Relaxed structures: Y2TeS

In Y2TeS, one Te atom in 13 was replaced by P, Se or I. All runs used one cell of 52 atoms, in which the atoms and the lattice relaxed.

P substituting for Te in Y2TeS (R3m), 1 in 13, relaxed in r2SCAN:
{"group": "R3", "cell": {"a": 14.51, "c": 21.236}, "sites": [["P", "3a", 0, 0, 0.8142], ["S", "3a", 0, 0, 0.9852], ["S", "9b", 0.027, 0.5891, 0.6504], ["S", "9b", 0.051, 0.1798, 0.3178], ["S", "9b", 0.1017, 0.3553, 0.6527], ["S", "9b", 0.179, 0.1279, 0.6522], ["Te", "9b", 0.0254, 0.5908, 0.4811], ["Te", "9b", 0.0511, 0.1795, 0.1475], ["Te", "9b", 0.1029, 0.3576, 0.4814], ["Te", "9b", 0.1795, 0.1278, 0.481], ["Y", "3a", 0, 0, 0.3839], ["Y", "3a", 0, 0, 0.5798], ["Y", "9b", 0.0261, 0.5901, 0.2463], ["Y", "9b", 0.0264, 0.591, 0.0504], ["Y", "9b", 0.048, 0.1708, 0.9083], ["Y", "9b", 0.0483, 0.1688, 0.7239], ["Y", "9b", 0.1016, 0.358, 0.0505], ["Y", "9b", 0.103, 0.3597, 0.2462], ["Y", "9b", 0.1796, 0.1286, 0.2459], ["Y", "9b", 0.18, 0.1285, 0.0504]]}

P substituting for Te in Y2TeS (R3m), 1 in 13, relaxed in PBEsol:
{"group": "R3", "cell": {"a": 14.27, "c": 21.037}, "sites": [["P", "3a", 0, 0, 0.8917], ["S", "3a", 0, 0, 0.0615], ["S", "9b", 0.0272, 0.5892, 0.7263], ["S", "9b", 0.0512, 0.1798, 0.394], ["S", "9b", 0.1021, 0.3559, 0.7287], ["S", "9b", 0.1789, 0.1277, 0.7284], ["Te", "9b", 0.0254, 0.5908, 0.5586], ["Te", "9b", 0.0511, 0.1797, 0.225], ["Te", "9b", 0.1029, 0.3573, 0.5586], ["Te", "9b", 0.1795, 0.1277, 0.5583], ["Y", "3a", 0, 0, 0.4612], ["Y", "3a", 0, 0, 0.6566], ["Y", "9b", 0.0263, 0.5912, 0.1276], ["Y", "9b", 0.0266, 0.5904, 0.3234], ["Y", "9b", 0.0479, 0.1715, 0.9856], ["Y", "9b", 0.0486, 0.1698, 0.8007], ["Y", "9b", 0.1017, 0.358, 0.1276], ["Y", "9b", 0.1029, 0.3598, 0.3232], ["Y", "9b", 0.1796, 0.1285, 0.3229], ["Y", "9b", 0.1799, 0.1286, 0.1278]]}

Se substituting for Te in Y2TeS (R3m), 1 in 13, relaxed in r2SCAN:
{"group": "R3", "cell": {"a": 14.503, "c": 21.278}, "sites": [["S", "3a", 0, 0, 0.061], ["S", "9b", 0.0265, 0.5891, 0.7279], ["S", "9b", 0.0513, 0.1796, 0.395], ["S", "9b", 0.1021, 0.3571, 0.7292], ["S", "9b", 0.1795, 0.1282, 0.729], ["Se", "3a", 0, 0, 0.8904], ["Te", "9b", 0.0263, 0.5902, 0.558], ["Te", "9b", 0.0514, 0.1795, 0.2245], ["Te", "9b", 0.1035, 0.359, 0.5582], ["Te", "9b", 0.1795, 0.1279, 0.5581], ["Y", "3a", 0, 0, 0.4612], ["Y", "3a", 0, 0, 0.6569], ["Y", "9b", 0.0258, 0.59, 0.3233], ["Y", "9b", 0.0262, 0.5907, 0.1277], ["Y", "9b", 0.0495, 0.1757, 0.9878], ["Y", "9b", 0.0499, 0.1748, 0.7972], ["Y", "9b", 0.1021, 0.3587, 0.1278], ["Y", "9b", 0.1027, 0.3592, 0.3232], ["Y", "9b", 0.1793, 0.1281, 0.1275], ["Y", "9b", 0.1797, 0.1283, 0.3229]]}

Se substituting for Te in Y2TeS (R3m), 1 in 13, relaxed in PBEsol:
{"group": "R3", "cell": {"a": 14.264, "c": 21.082}, "sites": [["S", "3a", 0, 0, 0.9835], ["S", "9b", 0.0267, 0.5892, 0.65], ["S", "9b", 0.0514, 0.1796, 0.3173], ["S", "9b", 0.1023, 0.3574, 0.6513], ["S", "9b", 0.1794, 0.1281, 0.6513], ["Se", "3a", 0, 0, 0.8143], ["Te", "9b", 0.0261, 0.5903, 0.4816], ["Te", "9b", 0.0514, 0.1796, 0.1481], ["Te", "9b", 0.1033, 0.3586, 0.4816], ["Te", "9b", 0.1795, 0.1278, 0.4816], ["Y", "3a", 0, 0, 0.3845], ["Y", "3a", 0, 0, 0.58], ["Y", "9b", 0.026, 0.5902, 0.2465], ["Y", "9b", 0.0262, 0.5908, 0.051], ["Y", "9b", 0.0494, 0.1757, 0.9109], ["Y", "9b", 0.05, 0.1751, 0.7205], ["Y", "9b", 0.1022, 0.3587, 0.0511], ["Y", "9b", 0.1027, 0.3593, 0.2464], ["Y", "9b", 0.1794, 0.1282, 0.051], ["Y", "9b", 0.1797, 0.1282, 0.2461]]}

I substituting for Te in Y2TeS (R3m), 1 in 13, relaxed in r2SCAN:
{"group": "R3", "cell": {"a": 14.507, "c": 21.419}, "sites": [["I", "3a", 0, 0, 0.1864], ["S", "3a", 0, 0, 0.0169], ["S", "9b", 0.027, 0.4361, 0.6824], ["S", "9b", 0.0513, 0.8716, 0.3485], ["S", "9b", 0.102, 0.7435, 0.6814], ["S", "9b", 0.1793, 0.0514, 0.6817], ["Te", "9b", 0.0275, 0.4369, 0.8523], ["Te", "9b", 0.0512, 0.8717, 0.5186], ["Te", "9b", 0.1039, 0.7438, 0.8523], ["Te", "9b", 0.1794, 0.0516, 0.8521], ["Y", "3a", 0, 0, 0.4202], ["Y", "3a", 0, 0, 0.6152], ["Y", "9b", 0.0253, 0.4356, 0.0871], ["Y", "9b", 0.0261, 0.4361, 0.2818], ["Y", "9b", 0.0513, 0.8724, 0.9488], ["Y", "9b", 0.0516, 0.8721, 0.7537], ["Y", "9b", 0.1024, 0.7439, 0.0871], ["Y", "9b", 0.1027, 0.7438, 0.2819], ["Y", "9b", 0.1829, 0.0528, 0.0856], ["Y", "9b", 0.1837, 0.0525, 0.2846]]}

I substituting for Te in Y2TeS (R3m), 1 in 13, relaxed in PBEsol:
{"group": "R3", "cell": {"a": 14.257, "c": 21.234}, "sites": [["I", "3a", 0, 0, 0.1857], ["S", "3a", 0, 0, 0.0176], ["S", "9b", 0.0266, 0.436, 0.6831], ["S", "9b", 0.0513, 0.8715, 0.3495], ["S", "9b", 0.1022, 0.7436, 0.6822], ["S", "9b", 0.1793, 0.0514, 0.6826], ["Te", "9b", 0.0272, 0.4367, 0.8518], ["Te", "9b", 0.0512, 0.8717, 0.5182], ["Te", "9b", 0.1037, 0.7438, 0.8519], ["Te", "9b", 0.1794, 0.0516, 0.8517], ["Y", "3a", 0, 0, 0.4201], ["Y", "3a", 0, 0, 0.6149], ["Y", "9b", 0.0253, 0.4357, 0.0871], ["Y", "9b", 0.0261, 0.4361, 0.2815], ["Y", "9b", 0.0513, 0.8724, 0.9485], ["Y", "9b", 0.0516, 0.872, 0.7537], ["Y", "9b", 0.1023, 0.7439, 0.0871], ["Y", "9b", 0.1027, 0.7438, 0.2817], ["Y", "9b", 0.1823, 0.0525, 0.0859], ["Y", "9b", 0.1827, 0.0521, 0.2838]]}
